Orthorhombic RuMo2Al from first principles

RuMo2Al was modelled from WMo2Al (Ama2) by replacing W by Ru.

Method
r2SCAN: meta-GGA DFT (our DFT code), gave the structure
PBEsol: plane-wave DFT (our DFT code), relaxed for itself

Computing times, on virtual CPUs of a shared AMD EPYC server
Method | k-points | One run
r2SCAN (our DFT code) | 8×8×8 | 2.6 min on 1 CPU
PBEsol (our DFT code) | 8×8×8 | 67 s on 1 CPU
OFR2 (VASP) | 8×8×8 | not given
SCAN (VASP) | 8×8×8 | not given
HSE06 (our DFT code) | 7×7×7 | 1.9 min on 6 CPUs
One run is the wall time to compute the 8-atom cell from scratch, at fixed geometry with those k-points, plus any analysis of its bands, orbitals and charges, which differs between methods.

The resistivity is only the part that phonons cause in a perfect, ordered crystal, by the Boltzmann equation with harmonic phonons and no thermal expansion. In tests, half of 74 compounds measured 1.1 to 2 times r2SCAN's value, or 1.2 to 2.1 times PBEsol's, in part from their defects. A quarter measured more, carbides often several times as much, and a few about a third less than was computed. The mean over directions is the inverse of the mean conductivity, and is near a polycrystal's value.

Structure
data_RuMo2Al
_symmetry_space_group_name_H-M 'Ama2'
_symmetry_Int_Tables_number 40
_cell_length_a 4.875
_cell_length_b 6.931
_cell_length_c 6.959
_cell_angle_alpha 90
_cell_angle_beta 90
_cell_angle_gamma 90
loop_
_atom_site_label
_atom_site_fract_x
_atom_site_fract_y
_atom_site_fract_z
Al1 0.25 0.2374 0.877
Mo1 0 0 0.6191
Mo2 0.25 0.1174 0.252
Ru1 0.75 0.1313 0.0029

Properties
Formation energy (eV/atom): r2SCAN gives −0.226, PBEsol gives −0.194
Volume per atom (Å³): r2SCAN gives 14.70, PBEsol gives 14.49
Resistivity from phonons at 300 K (mean over directions), in μΩ cm: r2SCAN gives 30.8, PBEsol gives 32.1
Bulk modulus (GPa): PBEsol gives 245

It has no band gap in r2SCAN, and the states at the Fermi level are mainly Mo d and Ru d. It has none in HSE06 either.

Stability
At 0 K, r2SCAN finds no imaginary vibration in a supercell of 96 atoms.